Relaxed structures: InMn2GaO6

In InMn2GaO6, one Ga atom in 4 was replaced by Si, Ge or Pb. All runs used one cell of 40 atoms, in which the atoms and the lattice relaxed.

Si substituting for Ga in InMn2GaO6 (R3), 1 in 4, spin-polarized, relaxed in r2SCAN:
{"group": "R3", "cell": {"a": 10.219, "c": 14.039}, "sites": [["Ga", "9b", 0.0027, 0.4994, 0.6947], ["In", "3a", 0, 0, 0.2077], ["In", "9b", 0.0015, 0.4982, 0.2065], ["Mn", "3a", 0, 0, 0.0007], ["Mn", "3a", 0, 0, 0.4742], ["Mn", "9b", 0.003, 0.5026, 0.4887], ["Mn", "9b", 0.1675, 0.8276, 0.3327], ["O", "9b", 0.001, 0.8489, 0.0874], ["O", "9b", 0.0038, 0.3465, 0.0932], ["O", "9b", 0.0153, 0.8204, 0.4201], ["O", "9b", 0.0246, 0.1735, 0.931], ["O", "9b", 0.0284, 0.6809, 0.9245], ["O", "9b", 0.1462, 0.4742, 0.9341], ["O", "9b", 0.1478, 0.0144, 0.6008], ["O", "9b", 0.1577, 0.1462, 0.7458], ["Si", "3a", 0, 0, 0.6841]]}

Si substituting for Ga in InMn2GaO6 (R3), 1 in 4, spin-polarized, relaxed in PBEsol:
{"group": "R3", "cell": {"a": 10.207, "c": 13.952}, "sites": [["Ga", "9b", 0.0016, 0.4998, 0.6955], ["In", "3a", 0, 0, 0.2075], ["In", "9b", 0.0008, 0.4991, 0.2078], ["Mn", "3a", 0, 0, 0.4807], ["Mn", "3a", 0, 0, 0.9998], ["Mn", "9b", 0.0032, 0.5023, 0.4886], ["Mn", "9b", 0.1676, 0.8301, 0.3329], ["O", "9b", 0.0013, 0.3478, 0.0904], ["O", "9b", 0.0143, 0.826, 0.4214], ["O", "9b", 0.0276, 0.1748, 0.9291], ["O", "9b", 0.0286, 0.6767, 0.9263], ["O", "9b", 0.1443, 0.4717, 0.9307], ["O", "9b", 0.1473, 0.0148, 0.6003], ["O", "9b", 0.154, 0.1528, 0.0872], ["O", "9b", 0.1586, 0.1487, 0.747], ["Si", "3a", 0, 0, 0.6859]]}

Si substituting for Ga in InMn2GaO6 (R3), 1 in 4, spin-polarized, relaxed in r2SCAN+rVV10:
{"group": "R3", "cell": {"a": 10.199, "c": 13.978}, "sites": [["Ga", "9b", 0.0026, 0.4996, 0.695], ["In", "3a", 0, 0, 0.2079], ["In", "9b", 0.0014, 0.4982, 0.2068], ["Mn", "3a", 0, 0, 0.0005], ["Mn", "3a", 0, 0, 0.4745], ["Mn", "9b", 0.0029, 0.5025, 0.4887], ["Mn", "9b", 0.1676, 0.8277, 0.3326], ["O", "9b", 0.0005, 0.8483, 0.0874], ["O", "9b", 0.0037, 0.3462, 0.0932], ["O", "9b", 0.0153, 0.8208, 0.4203], ["O", "9b", 0.0252, 0.1737, 0.9306], ["O", "9b", 0.0286, 0.6807, 0.9244], ["O", "9b", 0.146, 0.4738, 0.9337], ["O", "9b", 0.1478, 0.0145, 0.6007], ["O", "9b", 0.1578, 0.1465, 0.7462], ["Si", "3a", 0, 0, 0.6845]]}

Ge substituting for Ga in InMn2GaO6 (R3), 1 in 4, spin-polarized, relaxed in r2SCAN:
{"group": "R3", "cell": {"a": 10.266, "c": 14.052}, "sites": [["Ga", "9b", 0.0017, 0.5, 0.694], ["Ge", "3a", 0, 0, 0.6895], ["In", "3a", 0, 0, 0.206], ["In", "9b", 0.0001, 0.5001, 0.2066], ["Mn", "3a", 0, 0, 0], ["Mn", "3a", 0, 0, 0.4811], ["Mn", "9b", 0.0006, 0.5014, 0.9993], ["Mn", "9b", 0.1658, 0.3335, 0.8211], ["O", "9b", 0.0038, 0.8508, 0.0866], ["O", "9b", 0.0051, 0.3526, 0.0884], ["O", "9b", 0.0123, 0.8243, 0.4208], ["O", "9b", 0.0247, 0.1736, 0.9308], ["O", "9b", 0.0267, 0.6756, 0.9286], ["O", "9b", 0.1479, 0.4728, 0.9298], ["O", "9b", 0.1535, 0.0162, 0.599], ["O", "9b", 0.1685, 0.1557, 0.7513]]}

Ge substituting for Ga in InMn2GaO6 (R3), 1 in 4, spin-polarized, relaxed in PBEsol:
{"group": "R3", "cell": {"a": 10.259, "c": 13.948}, "sites": [["Ga", "9b", 0.0019, 0.5002, 0.696], ["Ge", "3a", 0, 0, 0.6907], ["In", "3a", 0, 0, 0.2066], ["In", "9b", 0.0001, 0.5, 0.2074], ["Mn", "3a", 0, 0, 0.4831], ["Mn", "3a", 0, 0, 0.9991], ["Mn", "9b", 0.0008, 0.5015, 0.9988], ["Mn", "9b", 0.1657, 0.3335, 0.8231], ["O", "9b", 0.0013, 0.3485, 0.0889], ["O", "9b", 0.0129, 0.8283, 0.4208], ["O", "9b", 0.0276, 0.1751, 0.9289], ["O", "9b", 0.029, 0.6767, 0.927], ["O", "9b", 0.1464, 0.4712, 0.9287], ["O", "9b", 0.1533, 0.1528, 0.087], ["O", "9b", 0.1538, 0.0182, 0.5974], ["O", "9b", 0.1697, 0.1594, 0.7514]]}

Ge substituting for Ga in InMn2GaO6 (R3), 1 in 4, spin-polarized, relaxed in r2SCAN+rVV10:
{"group": "R3", "cell": {"a": 10.245, "c": 13.988}, "sites": [["Ga", "9b", 0.0016, 0.4999, 0.6943], ["Ge", "3a", 0, 0, 0.69], ["In", "3a", 0, 0, 0.2063], ["In", "9b", 0.0001, 0.5, 0.2068], ["Mn", "3a", 0, 0, 0.4815], ["Mn", "3a", 0, 0, 0.9999], ["Mn", "9b", 0.0008, 0.5016, 0.999], ["Mn", "9b", 0.1657, 0.3334, 0.8211], ["O", "9b", 0.0035, 0.8505, 0.0867], ["O", "9b", 0.0048, 0.3524, 0.0884], ["O", "9b", 0.0121, 0.8246, 0.4209], ["O", "9b", 0.0251, 0.1735, 0.9306], ["O", "9b", 0.0269, 0.6755, 0.9284], ["O", "9b", 0.1478, 0.4722, 0.9292], ["O", "9b", 0.1534, 0.0164, 0.5988], ["O", "9b", 0.1683, 0.1561, 0.7518]]}

Pb substituting for Ga in InMn2GaO6 (R3), 1 in 4, spin-polarized, relaxed in r2SCAN:
{"group": "R3", "cell": {"a": 10.423, "c": 13.796}, "sites": [["Ga", "9b", 0.1649, 0.3366, 0.0309], ["In", "3a", 0, 0, 0.209], ["In", "9b", 0.0066, 0.5074, 0.2097], ["Mn", "3a", 0, 0, 0.4965], ["Mn", "3a", 0, 0, 0.9968], ["Mn", "9b", 0.0086, 0.5073, 0.9967], ["Mn", "9b", 0.171, 0.343, 0.8219], ["O", "9b", 0.0057, 0.845, 0.4203], ["O", "9b", 0.0125, 0.8591, 0.0852], ["O", "9b", 0.0194, 0.337, 0.4167], ["O", "9b", 0.02, 0.1685, 0.9253], ["O", "9b", 0.037, 0.6811, 0.929], ["O", "9b", 0.119, 0.6794, 0.422], ["O", "9b", 0.148, 0.4705, 0.9247], ["O", "9b", 0.163, 0.0253, 0.588], ["Pb", "3a", 0, 0, 0.7321]]}

Pb substituting for Ga in InMn2GaO6 (R3), 1 in 4, spin-polarized, relaxed in PBEsol:
{"group": "R3", "cell": {"a": 10.4, "c": 13.693}, "sites": [["Ga", "9b", 0.1661, 0.3363, 0.0323], ["In", "3a", 0, 0, 0.2095], ["In", "9b", 0.0067, 0.5061, 0.211], ["Mn", "3a", 0, 0, 0.4962], ["Mn", "3a", 0, 0, 0.9956], ["Mn", "9b", 0.0079, 0.5063, 0.9967], ["Mn", "9b", 0.1709, 0.8287, 0.8231], ["O", "9b", 0.0072, 0.8547, 0.0852], ["O", "9b", 0.0081, 0.8468, 0.4196], ["O", "9b", 0.0182, 0.3391, 0.417], ["O", "9b", 0.0245, 0.1711, 0.9226], ["O", "9b", 0.037, 0.6801, 0.9281], ["O", "9b", 0.1178, 0.6779, 0.4223], ["O", "9b", 0.147, 0.4693, 0.9242], ["O", "9b", 0.1643, 0.0277, 0.5884], ["Pb", "3a", 0, 0, 0.7327]]}
